Relaxed structures: GeSnSe4

Biaxial strain was applied to a sheet of GeSnSe4 in its plane. Positive strain is tensile. Only the atoms relaxed in the strained cells.

A sheet of GeSnSe4, relaxed in LDA (GPAW):
6
Lattice="3.6587 0 0 0 6.3304 0 0 0 16.0989" pbc="T T F"
Se 0 2.011 6.498
Se 1.829 5.362 6.532
Ge 0 0 8.049
Sn 1.829 3.165 8.049
Se 1.829 0.969 9.567
Se 0 4.319 9.601

A sheet of GeSnSe4, +0.8% biaxial strain in its plane, relaxed in LDA (GPAW):
6
Lattice="3.6881 0 0 0 6.3807 0 0 0 16.0989" pbc="T T F"
Se 0 2.026 6.508
Se 1.844 5.405 6.539
Ge 0 0 8.049
Sn 1.844 3.19 8.049
Se 1.844 0.976 9.56
Se 0 4.355 9.591

A sheet of GeSnSe4, +1.6% biaxial strain in its plane, relaxed in LDA (GPAW):
6
Lattice="3.7174 0 0 0 6.4313 0 0 0 16.0989" pbc="T T F"
Se 0 2.042 6.518
Se 1.859 5.448 6.546
Ge 0 0 8.049
Sn 1.859 3.216 8.049
Se 1.859 0.984 9.553
Se 0 4.39 9.581

A sheet of GeSnSe4, +2.4% biaxial strain in its plane, relaxed in LDA (GPAW):
6
Lattice="3.7466 0 0 0 6.482 0 0 0 16.0989" pbc="T T F"
Se 0 2.058 6.528
Se 1.873 5.491 6.554
Ge 0 0 8.049
Sn 1.873 3.241 8.049
Se 1.873 0.991 9.545
Se 0 4.424 9.571
